Magnetic moments of LaGdW2N6 (Amm2)

The starting structure is that of LaWN3 (Amm2), with the La on one of its sites replaced by Gd.

VASP relaxed the atoms and the lattice in PBE+U, with PBE PAW potentials (N, La, Gd, W_sv), a 520 eV cutoff, Gaussian smearing of 0.05 eV, U = 6 eV on Gd f and 6×4×4 k-points along the computed cell's own vectors. The spins are collinear and spin–orbit coupling is left out, so no moment has an orbital part. An atom's moment is the part within a sphere round it, so the atoms' moments needn't add up to the cell's. In a test, a search of spin orders like the one below ended with antiparallel spins for three in four known antiferromagnets, and with parallel ones for seven in eight ferromagnets.

Computing times, on virtual CPUs of a shared Intel Xeon server
Method | k-points | Work | Runs | Total CPU time
PBE+U (VASP) | 6×4×4 | 1 cell of 10 atoms, relaxed | 7 | 5 h
A total includes any relaxation, mostly from another method's geometry, and further runs for band edges, spin states, other properties or references, whose cells and meshes can differ.

The PBE+U formation energy is against the pure elements, each relaxed by the same method. It includes the fitted corrections of Wang et al. (2021) that the Materials Project uses: −0.361 eV for each N. In a test on known compounds, such values lay typically 0.05 eV per atom from measured enthalpies, and over 0.18 in one case of ten. It doesn't show whether the crystal is stable against other compounds.

The crystal is orthorhombic (Amm2). Its 10-atom cell in extended XYZ format, in Å:
10
Lattice="3.8728 0 0 0 3.8973 4.411 0 -3.8973 4.411" pbc="T T T"
N 0 0 2.37
N 0 0 7.509
N 0 -1.54 4.903
N 0 1.54 4.903
N 1.936 1.94 2.638
N 1.936 -1.94 2.638
La 1.936 0 0.904
Gd 1.936 0 5.68
W 0 1.86 3.122
W 0 -1.86 3.122

Spin moments in μB, in the same order of atoms:
PBE+U: 0.00 −0.01 −0.01 −0.01 −0.01 −0.01 0.00 6.85 0.00 0.00

Net spin moment of the 10-atom cell: PBE+U gives 7.00 μB
Formation energy: PBE+U gives −1.197 eV/atom
Volume: PBE+U gives 13.32 Å³ per atom

In PBE+U the state given has parallel spins, and no gap or one of under 0.1 eV. Its spins started with sizes of 7 μB on Gd and 0.6 μB on W. The crystal was first relaxed from a start with parallel spins, and two other patterns of signs were then tried at that geometry. The first state is the one given. The nearest other had antiparallel spins that cancel, and lay within 1 meV per atom of Gd of it, above or below. So small a difference leaves the true order open. The relaxation kept the symmetry of the atoms and their starting spins. Any distortions of under 0.02 Å were then averaged out.